Relaxed structures: HfTiO4

Biaxial strain was applied to HfTiO4 in the (001) plane. Positive strain is tensile. The atoms and the rest of the lattice relaxed, so that the only stress is the imposed one.

HfTiO4 (I-4m2), -1.2% biaxial strain in the (001) plane, relaxed in PBEsol (VASP):
{"group": "I-4m2", "cell": {"a": 3.831, "c": 10.196}, "sites": [["Hf", "2d", 0, 0.5, 0.75], ["O", "4e", 0, 0, 0.1941], ["O", "4f", 0, 0.5, 0.5393], ["Ti", "2a", 0, 0, 0]]}

HfTiO4 (I-4m2), +1.2% biaxial strain in the (001) plane, relaxed in PBEsol (VASP):
{"group": "I-4m2", "cell": {"a": 3.925, "c": 9.869}, "sites": [["Hf", "2d", 0, 0.5, 0.75], ["O", "4e", 0, 0, 0.1985], ["O", "4f", 0, 0.5, 0.5353], ["Ti", "2a", 0, 0, 0]]}

HfTiO4 (I-4m2), +2.4% biaxial strain in the (001) plane, relaxed in PBEsol (VASP):
{"group": "I-4m2", "cell": {"a": 3.971, "c": 9.73}, "sites": [["Hf", "2d", 0, 0.5, 0.75], ["O", "4e", 0, 0, 0.2005], ["O", "4f", 0, 0.5, 0.5335], ["Ti", "2a", 0, 0, 0]]}

HfTiO4 (I-4m2), +2.4% biaxial strain in the (001) plane, other dimensions held, relaxed in PBEsol (VASP):
{"group": "I-4m2", "cell": {"a": 3.971, "c": 10.026}, "sites": [["Hf", "2d", 0, 0.5, 0.75], ["O", "4e", 0, 0, 0.1972], ["O", "4f", 0, 0.5, 0.5376], ["Ti", "2a", 0, 0, 0]]}
